Relaxed structures: Ag3VO4

In Ag3VO4, one Ag atom in 12 (4-fold site) was replaced by Mg or Pb. All runs used one cell of 32 atoms, in which the atoms and the lattice relaxed.

Ag3VO4 (P-1), relaxed in r2SCAN (VASP):
{"group": "P-1", "cell": {"a": 4.986, "b": 5.618, "c": 9.561, "alpha": 86.67, "beta": 74.89, "gamma": 63.67}, "sites": [["Ag", "1a", 0, 0, 0], ["Ag", "1h", 0.5, 0.5, 0.5], ["Ag", "2i", 0.1905, 0.1191, 0.5942], ["Ag", "2i", 0.4037, 0.3811, 0.9058], ["O", "2i", 0.0258, 0.213, 0.3985], ["O", "2i", 0.1375, 0.2868, 0.1015], ["O", "2i", 0.3266, 0.5296, 0.2866], ["O", "2i", 0.3571, 0.03, 0.7866], ["V", "2i", 0.2852, 0.2498, 0.25]]}

Ag3VO4 (P-1), relaxed in PBEsol (VASP):
{"group": "P-1", "cell": {"a": 4.99, "b": 5.535, "c": 9.425, "alpha": 86.64, "beta": 74.67, "gamma": 63.22}, "sites": [["Ag", "1a", 0, 0, 0], ["Ag", "1h", 0.5, 0.5, 0.5], ["Ag", "2i", 0.1934, 0.1148, 0.5946], ["Ag", "2i", 0.4027, 0.3853, 0.9054], ["O", "2i", 0.0428, 0.2044, 0.3976], ["O", "2i", 0.1449, 0.2956, 0.1023], ["O", "2i", 0.3352, 0.0366, 0.7931], ["O", "2i", 0.3352, 0.5366, 0.2931], ["V", "2i", 0.3008, 0.25, 0.25]]}

Mg substituting for Ag (4-fold site) in Ag3VO4 (P-1), 1 in 12, relaxed in r2SCAN (VASP):
{"group": "P-1", "cell": {"a": 5.794, "b": 8.842, "c": 9.511, "alpha": 105.53, "beta": 91.29, "gamma": 100.51}, "sites": [["Ag", "1g", 0, 0.5, 0.5], ["Ag", "2i", 0.0443, 0.1576, 0.6016], ["Ag", "2i", 0.1726, 0.5452, 0.9058], ["Ag", "2i", 0.2485, 0.2331, 0.0182], ["Ag", "2i", 0.3499, 0.9554, 0.0989], ["Ag", "2i", 0.4872, 0.3378, 0.4054], ["Mg", "1f", 0.5, 0, 0.5], ["O", "2i", 0.0141, 0.0658, 0.7916], ["O", "2i", 0.0572, 0.2458, 0.4067], ["O", "2i", 0.0685, 0.5918, 0.2816], ["O", "2i", 0.1198, 0.8084, 0.8814], ["O", "2i", 0.4071, 0.931, 0.6795], ["O", "2i", 0.411, 0.687, 0.0979], ["O", "2i", 0.4683, 0.4456, 0.2265], ["O", "2i", 0.4869, 0.2301, 0.5973], ["V", "2i", 0.1231, 0.8899, 0.7376], ["V", "2i", 0.3641, 0.6211, 0.2512]]}

Mg substituting for Ag (4-fold site) in Ag3VO4 (P-1), 1 in 12, relaxed in PBEsol (VASP):
{"group": "P-1", "cell": {"a": 5.688, "b": 8.741, "c": 9.407, "alpha": 105.6, "beta": 92.39, "gamma": 98.75}, "sites": [["Ag", "1g", 0, 0.5, 0.5], ["Ag", "2i", 0.0421, 0.1554, 0.5993], ["Ag", "2i", 0.1661, 0.5442, 0.9063], ["Ag", "2i", 0.246, 0.2457, 0.0148], ["Ag", "2i", 0.3482, 0.957, 0.0987], ["Ag", "2i", 0.4809, 0.3409, 0.4075], ["Mg", "1f", 0.5, 0, 0.5], ["O", "2i", 0.0258, 0.08, 0.7993], ["O", "2i", 0.0496, 0.2362, 0.4011], ["O", "2i", 0.0607, 0.5883, 0.2894], ["O", "2i", 0.1305, 0.8149, 0.8883], ["O", "2i", 0.3969, 0.6845, 0.1002], ["O", "2i", 0.4249, 0.9331, 0.6856], ["O", "2i", 0.4674, 0.4331, 0.2185], ["O", "2i", 0.4837, 0.2356, 0.5969], ["V", "2i", 0.1354, 0.8987, 0.7437], ["V", "2i", 0.3589, 0.6142, 0.2522]]}

Pb substituting for Ag (4-fold site) in Ag3VO4 (P-1), 1 in 12, relaxed in r2SCAN (VASP):
{"group": "P-1", "cell": {"a": 5.613, "b": 9.058, "c": 9.8, "alpha": 105.95, "beta": 93.99, "gamma": 97.83}, "sites": [["Ag", "1g", 0, 0.5, 0.5], ["Ag", "2i", 0.0168, 0.1506, 0.5945], ["Ag", "2i", 0.1699, 0.5385, 0.9051], ["Ag", "2i", 0.2493, 0.2405, 0.9954], ["Ag", "2i", 0.3341, 0.9491, 0.091], ["Ag", "2i", 0.4518, 0.3468, 0.4059], ["O", "2i", 0.0161, 0.2517, 0.3935], ["O", "2i", 0.042, 0.0555, 0.7924], ["O", "2i", 0.0695, 0.5991, 0.2836], ["O", "2i", 0.1138, 0.8042, 0.8992], ["O", "2i", 0.4052, 0.6724, 0.1011], ["O", "2i", 0.4466, 0.4179, 0.2087], ["O", "2i", 0.4469, 0.2746, 0.6064], ["O", "2i", 0.4471, 0.9076, 0.7183], ["Pb", "1f", 0.5, 0, 0.5], ["V", "2i", 0.1458, 0.8794, 0.7566], ["V", "2i", 0.3666, 0.6017, 0.2453]]}

Pb substituting for Ag (4-fold site) in Ag3VO4 (P-1), 1 in 12, relaxed in PBEsol (VASP):
{"group": "P-1", "cell": {"a": 5.552, "b": 8.954, "c": 9.716, "alpha": 106.58, "beta": 94.64, "gamma": 96.79}, "sites": [["Ag", "1g", 0, 0.5, 0.5], ["Ag", "2i", 0.0197, 0.1508, 0.5949], ["Ag", "2i", 0.1685, 0.5374, 0.9072], ["Ag", "2i", 0.2507, 0.2387, 0.9944], ["Ag", "2i", 0.3351, 0.9503, 0.0886], ["Ag", "2i", 0.4498, 0.3477, 0.4055], ["O", "2i", 0.0146, 0.2499, 0.3964], ["O", "2i", 0.0395, 0.0627, 0.7944], ["O", "2i", 0.0625, 0.5974, 0.2841], ["O", "2i", 0.116, 0.8048, 0.8977], ["O", "2i", 0.4018, 0.6704, 0.1012], ["O", "2i", 0.4454, 0.4094, 0.205], ["O", "2i", 0.4484, 0.2784, 0.6048], ["O", "2i", 0.4528, 0.9094, 0.7177], ["Pb", "1f", 0.5, 0, 0.5], ["V", "2i", 0.149, 0.8832, 0.7567], ["V", "2i", 0.3622, 0.5968, 0.2444]]}
